Relaxed structures: AgAlO2

Superlattices of AgAlO2 and AgGaO2 were built with (0001) interfaces. Each has n planes of Al and then n of Ga, and n was varied. Each stands free: its atoms and lattice relaxed, so the two kinds of layer share one in-plane lattice. The two pure crystals are given unstrained, in the same structure.

AgAlO2 (P63/mmc), relaxed in OFR2 (VASP):
{"group": "P6_3/mmc", "cell": {"a": 2.88, "c": 12.212}, "sites": [["Ag", "2c", "1/3", "2/3", 0.25], ["Al", "2a", 0, 0, 0], ["O", "4f", "1/3", "2/3", 0.0785]]}

AgAlO2 (P63/mmc), relaxed in PBEsol+D3 (SIESTA):
{"group": "P6_3/mmc", "cell": {"a": 2.866, "c": 12.233}, "sites": [["Ag", "2c", "1/3", "2/3", 0.25], ["Al", "2a", 0, 0, 0], ["O", "4f", "1/3", "2/3", 0.0789]]}

Ag2AlGaO4 (P-3m1), 1 + 1 superlattice, relaxed in HSE06 (VASP):
{"group": "P-3m1", "cell": {"a": 2.945, "c": 12.309}, "sites": [["Ag", "2d", "1/3", "2/3", 0.2531], ["Al", "1b", 0, 0, 0.5], ["Ga", "1a", 0, 0, 0], ["O", "2d", "1/3", "2/3", 0.0828], ["O", "2d", "1/3", "2/3", 0.4237]]}

Ag2AlGaO4 (P-3m1), 1 + 1 superlattice, relaxed in PBEsol (Quantum ESPRESSO):
{"group": "P-3m1", "cell": {"a": 2.934, "c": 12.3}, "sites": [["Ag", "2d", "1/3", "2/3", 0.2532], ["Al", "1b", 0, 0, 0.5], ["Ga", "1a", 0, 0, 0], ["O", "2d", "1/3", "2/3", 0.0835], ["O", "2d", "1/3", "2/3", 0.4232]]}

Ag2AlGaO4 (P-3m1), 1 + 1 superlattice, relaxed in OFR2 (VASP):
{"group": "P-3m1", "cell": {"a": 2.931, "c": 12.299}, "sites": [["Ag", "2d", "1/3", "2/3", 0.2532], ["Al", "1b", 0, 0, 0.5], ["Ga", "1a", 0, 0, 0], ["O", "2d", "1/3", "2/3", 0.0835], ["O", "2d", "1/3", "2/3", 0.4233]]}

Ag2AlGaO4 (P-3m1), 1 + 1 superlattice, relaxed in PBEsol+D3 (SIESTA):
{"group": "P-3m1", "cell": {"a": 2.919, "c": 12.334}, "sites": [["Ag", "2d", "1/3", "2/3", 0.2533], ["Al", "1b", 0, 0, 0.5], ["Ga", "1a", 0, 0, 0], ["O", "2d", "1/3", "2/3", 0.0843], ["O", "2d", "1/3", "2/3", 0.4229]]}

Ag2AlGaO4 (P-6m2), 2 + 2 superlattice, relaxed in HSE06 (VASP):
{"group": "P-6m2", "cell": {"a": 2.945, "c": 24.62}, "sites": [["Ag", "1c", "1/3", "2/3", 0], ["Ag", "1d", "1/3", "2/3", 0.5], ["Ag", "2i", "2/3", "1/3", 0.2531], ["Al", "2g", 0, 0, 0.3765], ["Ga", "2g", 0, 0, 0.1265], ["O", "2h", "1/3", "2/3", 0.0852], ["O", "2h", "1/3", "2/3", 0.4147], ["O", "2i", "2/3", "1/3", 0.1679], ["O", "2i", "2/3", "1/3", 0.3384]]}

Ag2AlGaO4 (P-6m2), 2 + 2 superlattice, relaxed in PBEsol (Quantum ESPRESSO):
{"group": "P-6m2", "cell": {"a": 2.934, "c": 24.599}, "sites": [["Ag", "1c", "1/3", "2/3", 0], ["Ag", "1d", "1/3", "2/3", 0.5], ["Ag", "2i", "2/3", "1/3", 0.2532], ["Al", "2g", 0, 0, 0.3766], ["Ga", "2g", 0, 0, 0.1266], ["O", "2h", "1/3", "2/3", 0.0848], ["O", "2h", "1/3", "2/3", 0.415], ["O", "2i", "2/3", "1/3", 0.1683], ["O", "2i", "2/3", "1/3", 0.3382]]}

Ag2AlGaO4 (P-6m2), 2 + 2 superlattice, relaxed in OFR2 (VASP):
{"group": "P-6m2", "cell": {"a": 2.931, "c": 24.6}, "sites": [["Ag", "1c", "1/3", "2/3", 0], ["Ag", "1d", "1/3", "2/3", 0.5], ["Ag", "2i", "2/3", "1/3", 0.2529], ["Al", "2g", 0, 0, 0.3764], ["Ga", "2g", 0, 0, 0.1264], ["O", "2h", "1/3", "2/3", 0.0847], ["O", "2h", "1/3", "2/3", 0.4148], ["O", "2i", "2/3", "1/3", 0.1681], ["O", "2i", "2/3", "1/3", 0.338]]}

Ag2AlGaO4 (P-6m2), 2 + 2 superlattice, relaxed in PBEsol+D3 (SIESTA):
{"group": "P-6m2", "cell": {"a": 2.919, "c": 24.666}, "sites": [["Ag", "1c", "1/3", "2/3", 0], ["Ag", "1d", "1/3", "2/3", 0.5], ["Ag", "2i", "2/3", "1/3", 0.2533], ["Al", "2g", 0, 0, 0.3766], ["Ga", "2g", 0, 0, 0.1266], ["O", "2h", "1/3", "2/3", 0.0845], ["O", "2h", "1/3", "2/3", 0.4152], ["O", "2i", "2/3", "1/3", 0.1687], ["O", "2i", "2/3", "1/3", 0.3381]]}

AgGaO2 (P63/mmc), relaxed in HSE06 (VASP):
{"group": "P6_3/mmc", "cell": {"a": 3.003, "c": 12.381}, "sites": [["Ag", "2c", "1/3", "2/3", 0.25], ["Ga", "2a", 0, 0, 0], ["O", "4f", "1/3", "2/3", 0.0807]]}

AgGaO2 (P63/mmc), relaxed in OFR2 (VASP):
{"group": "P6_3/mmc", "cell": {"a": 2.984, "c": 12.373}, "sites": [["Ag", "2c", "1/3", "2/3", 0.25], ["Ga", "2a", 0, 0, 0], ["O", "4f", "1/3", "2/3", 0.0814]]}

AgGaO2 (P63/mmc), relaxed in PBEsol+D3 (SIESTA):
{"group": "P6_3/mmc", "cell": {"a": 2.973, "c": 12.414}, "sites": [["Ag", "2c", "1/3", "2/3", 0.25], ["Ga", "2a", 0, 0, 0], ["O", "4f", "1/3", "2/3", 0.0821]]}
